Relaxed structures: InGaN2

Films of InGaN2 with (010) faces were cut to different thicknesses. Each has the bulk's composition, and bare surfaces. Indices refer to the conventional cell of the ordered crystal (Pmc21). The in-plane lattice was held at the bulk's, and all atoms relaxed.

The (010) surface of InGaN2 (Pmc21), 5.9 Å film, relaxed in PBE (Quantum ESPRESSO):
8
Lattice="5.5062 0 0 0 3.3764 0 0 0 16.8583" pbc="T T F"
N 4.924 1.688 6.534
In 2.874 1.688 6.786
Ga 5.484 0 7.297
N 1.915 0 7.582
N 4.668 0 9.276
Ga 2.73 0 9.561
In 0.121 1.688 10.072
N 2.171 1.688 10.325

The (010) surface of InGaN2 (Pmc21), 11.8 Å film, relaxed in PBE (Quantum ESPRESSO):
16
Lattice="5.5062 0 0 0 3.3764 0 0 0 22.7621" pbc="T T F"
N 4.966 1.688 6.539
In 2.912 1.688 6.722
Ga 5.484 0 7.375
N 1.945 0 7.567
N 4.707 0 9.267
Ga 2.748 0 9.423
N 2.159 1.688 10.303
In 5.474 1.688 10.328
In 2.72 1.688 12.434
N 4.912 1.688 12.459
Ga 5.501 0 13.339
N 1.953 0 13.495
N 4.698 0 15.195
Ga 2.731 0 15.387
In 0.159 1.688 16.04
N 2.213 1.688 16.223

The (010) surface of InGaN2 (Pmc21), 17.7 Å film, relaxed in PBE (Quantum ESPRESSO):
24
Lattice="5.5062 0 0 0 3.3764 0 0 0 28.666" pbc="T T F"
N 4.976 1.688 6.536
In 2.921 1.688 6.715
Ga 5.492 0 7.375
N 1.955 0 7.562
N 4.718 0 9.264
Ga 2.761 0 9.413
N 2.167 1.688 10.296
In 5.48 1.688 10.334
In 2.741 1.688 12.411
N 4.928 1.688 12.458
Ga 5.495 0 13.377
N 1.958 0 13.483
N 4.711 0 15.183
Ga 2.741 0 15.289
N 2.175 1.688 16.208
In 5.494 1.688 16.255
In 2.727 1.688 18.332
N 4.92 1.688 18.37
Ga 0.008 0 19.253
N 1.965 0 19.402
N 4.708 0 21.104
Ga 2.739 0 21.291
In 0.168 1.688 21.951
N 2.223 1.688 22.13
